Monoclinic In3PAsN from first principles

This crystal was derived from In3PAsSb (Pm; itself made from InP by substitution) by replacing Sb by N.

How was it computed?
VASP relaxed the cell in PBE, with PBE PAW potentials (N, P, As, In_d), a 520 eV cutoff, Gaussian smearing of 0.02 eV. A copy was also relaxed with the machine-learned potential MACE-MPA-0.

Computing times, on virtual CPUs of a shared server
Method | k-points | One run
PBE (VASP) | 3×6×3 | 5.1 min on 1 CPU
rSCAN (VASP) | 3×6×3 | 11 min on 2 CPUs
MACE-MPA-0 | n/a | under 1 s on 1 CPU
One run is the wall time to compute the 12-atom cell from scratch, at fixed geometry with those k-points, plus any analysis of its bands, orbitals and charges, which differs between methods.

The formation energy's elemental references include orthorhombic P.

What does the calculation predict?
Method | Formation energy (eV/atom) | Volume per atom (Å³) | Bulk modulus (GPa)
PBE | 0.012 | 23.47 | n/a
MACE-MPA-0 | −0.034 | 23.27 | 72

It has no band gap in PBE.

What is known of its stability?
At 0 K, MACE-MPA-0 finds no imaginary vibration in a supercell of 24 atoms.

Where are the atoms?
The crystal is monoclinic, Pm (No. 6), with a = 7.040 Å, b = 4.048 Å, c = 9.881 Å, β = 90.4°. Its sites are P 1a (0.334, 0, 0.416), 1b (0.840, 1/2, 0.421); As 1a (0.009, 0, 0.761), 1a (0.662, 0, 0.067); In 1a (0.037, 0, 0.025), 1b (0.793, 1/2, 0.684), 1a (0.666, 0, 0.331), 1b (0.459, 1/2, 0.977), 1a (0.363, 0, 0.674), 1b (0.174, 1/2, 0.311); N 1b (0.490, 1/2, 0.749), 1b (0.173, 1/2, 0.085).